Crystal record: Ag2AuCoO4 (Pm)

This crystal was built from Na2AuCoO4 (Amm2) by replacing Na by Ag.

Method
We optimised the atoms and lattice with plane-wave PBEsol in our DFT code, keeping the symmetry. We then ran the hybrid HSE06 (VASP) and PBEsol+U (VASP; U = 3.32 eV on Co d) on the result.

Computing times, on virtual CPUs of a shared AMD EPYC server
Method | k-points | One run
PBEsol (our DFT code) | 5×4×4 | 2.9 min on 1 CPU
PBEsol+U (VASP) | 5×4×4 | not given
mBEEF (VASP) | 5×4×4 | not given
HSE06 (VASP) | 3×3×3 | not given
r2SCANh (our DFT code) | 3×3×3 | 2.4 min on 8 CPUs
One run is the wall time to compute the 16-atom cell from scratch, at fixed geometry with those k-points, plus any analysis of its bands, orbitals and charges, which differs between methods. Semilocal runs correct the energies, forces and stresses of r2SCANh (our DFT code) for a coarse k-mesh, and a single run's time leaves them out.

To within 0.02 Å, the relaxed crystal has the higher symmetry Amm2. A machine-learned potential finds that this structure, once disturbed, distorts and gains at least 90 meV per atom. In a test of crystals so near a higher symmetry, about one in twenty had stopped over 1 meV per atom short of its minimum. Bulk Ag2AuCoO4 was computed with one antiparallel order, which can lower its symmetry. At its relaxed geometry under PBEsol, the parallel order ends about 35 meV per magnetic atom higher, and no other order was tried.

Structure
data_Ag2AuCoO4
_symmetry_space_group_name_H-M 'Pm'
_symmetry_Int_Tables_number 6
_cell_length_a 3.683
_cell_length_b 5.718
_cell_length_c 5.694
_cell_angle_alpha 90
_cell_angle_beta 108.79
_cell_angle_gamma 90
loop_
_atom_site_label
_atom_site_fract_x
_atom_site_fract_y
_atom_site_fract_z
O1 0.5945 0.2322 0.189
O2 0.8309 0.2244 0.6619
Ag1 0.015 0 0.0287
Ag2 0.4185 0.5 0.838
Co1 0.7126 0 0.4251
Au1 0.7139 0.5 0.4281

Stability
At 0 K, PBEsol finds it unstable against strain.

Properties
Band gap (eV): PBEsol gives 0.18, HSE06 gives 1.91, PBEsol+U gives 0.49
Formation energy (eV/atom): PBEsol gives −0.225
Volume per atom (Å³): PBEsol gives 14.19

The PBEsol gap is so narrow that the bands may be crossed or inverted. r2SCAN in our DFT code has no result, as it relaxes the crystal to another structure. The machine-learned potential SevenNet-0 has no result, as it relaxes the crystal to another structure.